Relaxed structures: SnSSe

In strained SnSSe, one Se atom in 9 was replaced by Cl, Sb or Bi. All runs used one cell of 27 atoms, in which the atoms and the lattice normal to the strained plane relaxed.

SnSSe (P3m1), under -1.2% of biaxial strain in the (0001) plane, relaxed in PBE+D3(BJ):
{"group": "P3m1", "cell": {"a": 3.71, "c": 5.956}, "sites": [["S", "1b", "1/3", "2/3", 0.7437], ["Se", "1c", "2/3", "1/3", 0.2644], ["Sn", "1a", 0, 0, 0.9919]]}

Cl substituting for Se in SnSSe (P3m1), under -1.2% of biaxial strain in the (0001) plane, 1 in 9, relaxed in PBE+D3(BJ):
{"group": "R3m", "cell": {"a": 11.129, "c": 18.042}, "sites": [["Cl", "3a", 0, 0, 0.973], ["S", "9b", 0.2157, 0.1079, 0.1356], ["S", "9b", 0.2192, 0.1096, 0.8051], ["S", "9b", 0.222, 0.4439, 0.1382], ["Se", "3a", 0, 0, 0.311], ["Se", "3a", 0, 0, 0.6451], ["Se", "18c", 0.0005, 0.3318, 0.9774], ["Sn", "9b", 0.1011, 0.5506, 0.5486], ["Sn", "9b", 0.1106, 0.2211, 0.5541], ["Sn", "9b", 0.111, 0.222, 0.2207]]}

Sb substituting for Se in SnSSe (P3m1), under -1.2% of biaxial strain in the (0001) plane, 1 in 9, spin-polarized, relaxed in PBE+D3(BJ):
{"group": "R3m", "cell": {"a": 11.129, "c": 17.925}, "sites": [["S", "9b", 0.2192, 0.4383, 0.4652], ["S", "9b", 0.2217, 0.4435, 0.1374], ["S", "9b", 0.222, 0.111, 0.1378], ["Sb", "3a", 0, 0, 0.9944], ["Se", "3a", 0, 0, 0.3107], ["Se", "3a", 0, 0, 0.6426], ["Se", "18c", 0.0013, 0.3342, 0.644], ["Sn", "9b", 0.1092, 0.5546, 0.8881], ["Sn", "9b", 0.1093, 0.2185, 0.8817], ["Sn", "9b", 0.1103, 0.5552, 0.2192]]}

Bi substituting for Se in SnSSe (P3m1), under -1.2% of biaxial strain in the (0001) plane, 1 in 9, spin-polarized, relaxed in PBE+D3(BJ):
{"group": "R3m", "cell": {"a": 11.129, "c": 17.972}, "sites": [["Bi", "3a", 0, 0, 0.9988], ["S", "9b", 0.2172, 0.4344, 0.4617], ["S", "9b", 0.2184, 0.1092, 0.1392], ["S", "9b", 0.221, 0.4419, 0.1387], ["Se", "3a", 0, 0, 0.313], ["Se", "3a", 0, 0, 0.6425], ["Se", "18c", 0.0048, 0.3378, 0.6439], ["Sn", "9b", 0.1085, 0.217, 0.8773], ["Sn", "9b", 0.1088, 0.5544, 0.891], ["Sn", "9b", 0.1099, 0.555, 0.2194]]}
